Relaxed structures: Ti4Rh5Cu

In Ti4Rh5Cu, one Cu atom in 4 was replaced by Co, Ni or Au. All runs used one cell of 40 atoms, in which the atoms and the lattice relaxed.

Ti4Rh5Cu (P4/mmm), relaxed in PBEsol:
{"group": "P4/mmm", "cell": {"a": 3.111, "c": 14.528}, "sites": [["Cu", "1b", 0, 0, 0.5], ["Rh", "1c", 0.5, 0.5, 0], ["Rh", "2h", 0.5, 0.5, 0.2042], ["Rh", "2h", 0.5, 0.5, 0.4023], ["Ti", "2g", 0, 0, 0.1032], ["Ti", "2g", 0, 0, 0.3145]]}

Co substituting for Cu in Ti4Rh5Cu (P4/mmm), 1 in 4, spin-polarized, relaxed in PBEsol:
{"group": "I4/mmm", "cell": {"a": 6.231, "c": 28.96}, "sites": [["Co", "2a", 0, 0, 0], ["Cu", "2b", 0, 0, 0.5], ["Cu", "4c", 0, 0.5, 0], ["Rh", "8f", 0.25, 0.25, 0.25], ["Rh", "16m", 0.2479, 0.2479, 0.4517], ["Rh", "16m", 0.2499, 0.2499, 0.1477], ["Ti", "4e", 0, 0, 0.0909], ["Ti", "4e", 0, 0, 0.1977], ["Ti", "4e", 0, 0, 0.3013], ["Ti", "4e", 0, 0, 0.4065], ["Ti", "8g", 0, 0.5, 0.0926], ["Ti", "8g", 0, 0.5, 0.1983]]}

Co substituting for Cu in Ti4Rh5Cu (P4/mmm), 1 in 4, spin-polarized, relaxed in r2SCAN (doubtful):
{"group": "I4/mmm", "cell": {"a": 6.261, "c": 29.229}, "sites": [["Co", "2a", 0, 0, 0], ["Cu", "2b", 0, 0, 0.5], ["Cu", "4c", 0, 0.5, 0], ["Rh", "8f", 0.25, 0.25, 0.25], ["Rh", "16m", 0.2483, 0.2483, 0.4515], ["Rh", "16m", 0.25, 0.25, 0.1479], ["Ti", "4e", 0, 0, 0.0919], ["Ti", "4e", 0, 0, 0.1981], ["Ti", "4e", 0, 0, 0.3013], ["Ti", "4e", 0, 0, 0.4064], ["Ti", "8g", 0, 0.5, 0.0926], ["Ti", "8g", 0, 0.5, 0.1983]]}

Ni substituting for Cu in Ti4Rh5Cu (P4/mmm), 1 in 4, relaxed in PBEsol:
{"group": "I4/mmm", "cell": {"a": 6.228, "c": 28.962}, "sites": [["Cu", "2b", 0, 0, 0.5], ["Cu", "4c", 0, 0.5, 0], ["Ni", "2a", 0, 0, 0], ["Rh", "8f", 0.25, 0.25, 0.25], ["Rh", "16m", 0.2485, 0.2485, 0.4515], ["Rh", "16m", 0.2497, 0.2497, 0.1477], ["Ti", "4e", 0, 0, 0.0901], ["Ti", "4e", 0, 0, 0.1975], ["Ti", "4e", 0, 0, 0.3015], ["Ti", "4e", 0, 0, 0.4072], ["Ti", "8g", 0, 0.5, 0.0923], ["Ti", "8g", 0, 0.5, 0.1982]]}

Ni substituting for Cu in Ti4Rh5Cu (P4/mmm), 1 in 4, relaxed in r2SCAN:
{"group": "I4/mmm", "cell": {"a": 6.261, "c": 29.178}, "sites": [["Cu", "2b", 0, 0, 0.5], ["Cu", "4c", 0, 0.5, 0], ["Ni", "2a", 0, 0, 0], ["Rh", "8f", 0.25, 0.25, 0.25], ["Rh", "16m", 0.2484, 0.2484, 0.4513], ["Rh", "16m", 0.2498, 0.2498, 0.1478], ["Ti", "4e", 0, 0, 0.0897], ["Ti", "4e", 0, 0, 0.1973], ["Ti", "4e", 0, 0, 0.3016], ["Ti", "4e", 0, 0, 0.4074], ["Ti", "8g", 0, 0.5, 0.092], ["Ti", "8g", 0, 0.5, 0.1981]]}

Au substituting for Cu in Ti4Rh5Cu (P4/mmm), 1 in 4, relaxed in PBEsol:
{"group": "I4/mmm", "cell": {"a": 6.243, "c": 29.201}, "sites": [["Au", "2a", 0, 0, 0], ["Cu", "2b", 0, 0, 0.5], ["Cu", "4c", 0, 0.5, 0], ["Rh", "8f", 0.25, 0.25, 0.25], ["Rh", "16m", 0.2435, 0.2435, 0.4492], ["Rh", "16m", 0.2492, 0.2492, 0.1488], ["Ti", "4e", 0, 0, 0.0934], ["Ti", "4e", 0, 0, 0.1986], ["Ti", "4e", 0, 0, 0.3009], ["Ti", "4e", 0, 0, 0.4052], ["Ti", "8g", 0, 0.5, 0.0935], ["Ti", "8g", 0, 0.5, 0.1987]]}

Au substituting for Cu in Ti4Rh5Cu (P4/mmm), 1 in 4, relaxed in r2SCAN:
{"group": "I4/mmm", "cell": {"a": 6.274, "c": 29.446}, "sites": [["Au", "2a", 0, 0, 0], ["Cu", "2b", 0, 0, 0.5], ["Cu", "4c", 0, 0.5, 0], ["Rh", "8f", 0.25, 0.25, 0.25], ["Rh", "16m", 0.2437, 0.2437, 0.4489], ["Rh", "16m", 0.2492, 0.2492, 0.1489], ["Ti", "4e", 0, 0, 0.0933], ["Ti", "4e", 0, 0, 0.1985], ["Ti", "4e", 0, 0, 0.301], ["Ti", "4e", 0, 0, 0.4054], ["Ti", "8g", 0, 0.5, 0.0934], ["Ti", "8g", 0, 0.5, 0.1987]]}
